Orthorhombic Zr2CSi from first principles

The starting structure is that of TiSi (Pnma), with half of the Si replaced by C and Ti replaced by Zr in one ordered arrangement.

Structure relaxed by r2SCAN in the program VASP. Relaxed separately: PBE (GPAW) and the machine-learned potential PET-OMat-S.

Computing times, on virtual CPUs of a shared server
Method | k-points | One run
r2SCAN (VASP) | 11×5×7 | not given
r2SCAN (GPAW) | 11×5×7 | 3.2 min on 6 CPUs
PBE (GPAW) | 11×5×7 | 3.5 min on 2 CPUs
LAK (VASP) | 11×5×7 | not given
PET-OMat-S | n/a | under 1 s on 1 CPU
One run is the wall time to compute the 8-atom cell from scratch, at fixed geometry with those k-points, plus any analysis of its bands, orbitals and charges, which differs between methods.

A machine-learned potential finds that this structure, once disturbed, distorts and gains at least 123 meV per atom. The density of states is a broadened average over interpolated bands, and can be 20% or more from the value at the Fermi level itself. The formation energy's elemental references include diamond-cubic C. The k-mesh alone can make changes of about 3% in the density of states, so its trend here is hardly resolved.

The crystal is orthorhombic (Pmmn). Its primitive cell in POSCAR format:
Zr2CSi
1.0
3.3283 0 0
0 7.5705 0
0 0 5.1679
C Si Zr
2 2 4
Direct
0 0.115 0.75
0.5 0.885 0.25
0.5 0.3793 0.25
0 0.6207 0.75
0 0.0945 0.25
0.5 0.3292 0.75
0.5 0.9055 0.75
0 0.6708 0.25

Method | Formation energy (eV/atom) | Volume per atom (Å³) | Density of states at E_F (states/eV per atom)
r2SCAN | −0.764 | 16.28 | 0.23
PBE | −0.698 | 16.20 | 0.28
PET-OMat-S | −0.688 | 16.25 | n/a

It has no band gap in r2SCAN, and the states at the Fermi level are mainly Zr d.

At 0 K, PET-OMat-S finds a vibration that is very soft or unstable.